Crystal record: Lu2NiZn (Amm2)

This crystal was modelled from Y2NiZn (Amm2) by replacing Y by Lu.

The geometry is from r2SCAN (our DFT code, 500 eV cutoff) under symmetry constraints. Values from the hybrid HSE06 (our DFT code), PBEsol (our DFT code) and the machine-learned potential SevenNet-l3i5 follow a separate relaxation.

Computing times, on virtual CPUs of a shared AMD EPYC server
Method | k-points | One run
r2SCAN (our DFT code) | 9×12×12 | 2 min on 1 CPU
PBEsol (our DFT code) | 9×12×12 | 79 s on 1 CPU
MS-B86bl (VASP) | 9×12×12 | not given
r2SCAN+rVV10 (our DFT code) | 9×12×12 | 80 s on 4 CPUs
HISS (our DFT code) | 7×10×10 | 65 s on 8 CPUs
HSE06 (our DFT code) | 7×10×10 | 61 s on 8 CPUs
SevenNet-l3i5 | n/a | under 1 s on 1 CPU
PBEsol+DMFT (w2dynamics) | 10×8×10 | not given
One run is the wall time to compute the 4-atom cell from scratch, at fixed geometry with those k-points, plus any analysis of its bands, orbitals and charges, which differs between methods. DMFT's k-points and times are for primitive cells, which can have fewer atoms, and one run covers its bands and all the iterations of its loop.

The properties listed below are for a state with no moment on Ni. HSE06 tends to make a metal's bands too wide and its moments too large, so a GGA is often nearer to measurement. The density of states is a broadened average over interpolated bands, and can be 20% or more from the value at the Fermi level itself.

Property | Method and value
Formation energy (eV/atom) | r2SCAN gives −0.380, HSE06 gives −0.359, PBEsol gives −0.363, SevenNet-l3i5 gives −0.395
Volume per atom (Å³) | r2SCAN gives 19.87, HSE06 gives 20.61, PBEsol gives 19.31, SevenNet-l3i5 gives 20.65
Bulk modulus (GPa) | PBEsol gives 81, SevenNet-l3i5 gives 67
Density of states at E_F (states/eV per atom) | r2SCAN gives 0.74, HSE06 gives 0.61, PBEsol gives 0.76
Shear modulus (GPa) | PBEsol gives 23, SevenNet-l3i5 gives 15
Debye temperature from elasticity (K) | PBEsol gives 189, SevenNet-l3i5 gives 156

It has no band gap in r2SCAN. It has none in HISS or HSE06 either. Dynamical mean-field theory (PBEsol+DMFT in w2dynamics; U = 8.5 eV and J = 0.93 eV on Ni d; no 4f states) describes the paramagnet at 600 K. Such results depend on U and J. The paramagnet is a Fermi liquid. It has a mass enhancement of 1.0 and no large unscreened d moment.

At 0 K, r2SCAN finds no imaginary vibration at the zone centre, though SevenNet-l3i5 finds a vibration that is very soft or unstable.

{"space_group": "Amm2 (No. 38)", "abc_angstrom": [4.303, 3.605, 10.245], "angles": [90, 90, 90], "sites": [["Ni", "2a", 0, 0, 0.7081], ["Zn", "2b", 0.5, 0, 0.5677], ["Lu", "2a", 0, 0, 0.998], ["Lu", "2b", 0.5, 0, 0.2813]]}